Relaxed structures: MnCu3Fe6Al6

Biaxial strain was applied to MnCu3Fe6Al6 in the (010) plane. Positive strain is tensile. Indices refer to the conventional cell of the ordered crystal (C2). The atoms and the rest of the lattice relaxed, so that the only stress is the imposed one.

MnCu3Fe6Al6 (C2), -1% biaxial strain in the (010) plane, spin-polarized, relaxed in PBEsol:
{"group": "C2", "cell": {"a": 4.877, "b": 16.3, "c": 4.877, "beta": 110.05}, "sites": [["Al", "2a", 0, 0.5012, 0], ["Al", "2b", 0, 0.0014, 0.5], ["Al", "4c", 0.2454, 0.1215, 0.2534], ["Al", "4c", 0.2495, 0.379, 0.7513], ["Cu", "2a", 0, 0.2474, 0], ["Cu", "2b", 0, 0.2527, 0.5], ["Cu", "2b", 0, 0.7468, 0.5], ["Fe", "2a", 0, 0.0004, 0], ["Fe", "2b", 0, 0.5004, 0.5], ["Fe", "4c", 0.2411, 0.6297, 0.2415], ["Fe", "4c", 0.2451, 0.8725, 0.7512], ["Mn", "2a", 0, 0.7444, 0]]}

MnCu3Fe6Al6 (C2), -0.5% biaxial strain in the (010) plane, spin-polarized, relaxed in PBEsol:
{"group": "C2", "cell": {"a": 4.902, "b": 16.256, "c": 4.902, "beta": 110.05}, "sites": [["Al", "2a", 0, 0.5011, 0], ["Al", "2b", 0, 0.0016, 0.5], ["Al", "4c", 0.2449, 0.1216, 0.2535], ["Al", "4c", 0.2487, 0.3789, 0.7518], ["Cu", "2a", 0, 0.2477, 0], ["Cu", "2b", 0, 0.2525, 0.5], ["Cu", "2b", 0, 0.7466, 0.5], ["Fe", "2a", 0, 0.0003, 0], ["Fe", "2b", 0, 0.5005, 0.5], ["Fe", "4c", 0.2402, 0.6297, 0.2409], ["Fe", "4c", 0.2434, 0.8725, 0.75], ["Mn", "2a", 0, 0.7443, 0]]}

MnCu3Fe6Al6 (C2), +0.5% biaxial strain in the (010) plane, spin-polarized, relaxed in PBEsol:
{"group": "C2", "cell": {"a": 4.951, "b": 16.181, "c": 4.951, "beta": 110.05}, "sites": [["Al", "2a", 0, 0.5002, 0], ["Al", "2b", 0, 0.003, 0.5], ["Al", "4c", 0.2412, 0.3788, 0.7581], ["Al", "4c", 0.2423, 0.1216, 0.2516], ["Cu", "2a", 0, 0.2499, 0], ["Cu", "2b", 0, 0.2521, 0.5], ["Cu", "2b", 0, 0.7446, 0.5], ["Fe", "2a", 0, 0.9999, 0], ["Fe", "2b", 0, 0.5005, 0.5], ["Fe", "4c", 0.2278, 0.8728, 0.7355], ["Fe", "4c", 0.238, 0.6295, 0.2401], ["Mn", "2a", 0, 0.7444, 0]]}

MnCu3Fe6Al6 (C2), +1% biaxial strain in the (010) plane, spin-polarized, relaxed in PBEsol:
{"group": "C2", "cell": {"a": 4.976, "b": 16.136, "c": 4.976, "beta": 110.05}, "sites": [["Al", "2a", 0, 0.5, 0], ["Al", "2b", 0, 0.0036, 0.5], ["Al", "4c", 0.2389, 0.3786, 0.7597], ["Al", "4c", 0.2411, 0.1217, 0.2512], ["Cu", "2a", 0, 0.2507, 0], ["Cu", "2b", 0, 0.2518, 0.5], ["Cu", "2b", 0, 0.7439, 0.5], ["Fe", "2a", 0, 0.9997, 0], ["Fe", "2b", 0, 0.5004, 0.5], ["Fe", "4c", 0.2229, 0.873, 0.731], ["Fe", "4c", 0.2367, 0.6295, 0.2393], ["Mn", "2a", 0, 0.7444, 0]]}

MnCu3Fe6Al6 (C2), +1% biaxial strain in the (010) plane, other dimensions held, spin-polarized, relaxed in PBEsol:
{"group": "C2", "cell": {"a": 4.976, "b": 16.212, "c": 4.976, "beta": 110.05}, "sites": [["Al", "2a", 0, 0.5, 0], ["Al", "2b", 0, 0.0038, 0.5], ["Al", "4c", 0.2379, 0.3787, 0.7607], ["Al", "4c", 0.2411, 0.1216, 0.2509], ["Cu", "2a", 0, 0.2509, 0], ["Cu", "2b", 0, 0.2517, 0.5], ["Cu", "2b", 0, 0.7436, 0.5], ["Fe", "2a", 0, 0.9997, 0], ["Fe", "2b", 0, 0.5003, 0.5], ["Fe", "4c", 0.2207, 0.873, 0.7286], ["Fe", "4c", 0.2369, 0.6293, 0.2397], ["Mn", "2a", 0, 0.7447, 0]]}
